Crystal record: Ta2NbAl9 (C2/m)

The starting structure is that of TaAl3 (I4/mmm), with 1/3 of the Ta replaced by Nb in one ordered arrangement.

LDA: plane-wave DFT (VASP), gave the structure
SevenNet-0: machine-learned potential, relaxed for itself

Computing times, on virtual CPUs of a shared server
Method | k-points | One run
LDA (VASP) | 10×10×3 | 4.8 min on 2 CPUs
SevenNet-0 | n/a | under 1 s on 1 CPU
One run is the wall time to compute the 12-atom cell from scratch, at fixed geometry with those k-points, plus any analysis of its bands, orbitals and charges, which differs between methods.

The density of states is a broadened average over interpolated bands, and can be 20% or more from the value at the Fermi level itself.

data_Ta2NbAl9
_symmetry_space_group_name_H-M 'C2/m'
_symmetry_Int_Tables_number 12
_cell_length_a 9.291
_cell_length_b 3.801
_cell_length_c 11.388
_cell_angle_alpha 90
_cell_angle_beta 113.97
_cell_angle_gamma 90
loop_
_atom_site_label
_atom_site_fract_x
_atom_site_fract_y
_atom_site_fract_z
Al1 0 0 0.5
Al2 0.3335 0 0.5834
Al3 0.0002 0 0.7497
Al4 0.6665 0 0.166
Al5 0.3334 0 0.0838
Nb1 0 0 0
Ta1 0.3328 0 0.3332

Property | LDA | SevenNet-0
Formation energy (eV/atom) | −0.372 | −0.353
Volume per atom (Å³) | 15.31 | 16.02
Bulk modulus (GPa) | n/a | 128
Density of states within 0.4 eV of E_F (states/eV per atom) | 0.16 | n/a

It has no band gap in LDA, and the states at the Fermi level are mainly Ta d and Nb d.

At 0 K, SevenNet-0 finds no imaginary vibration in a supercell of 48 atoms.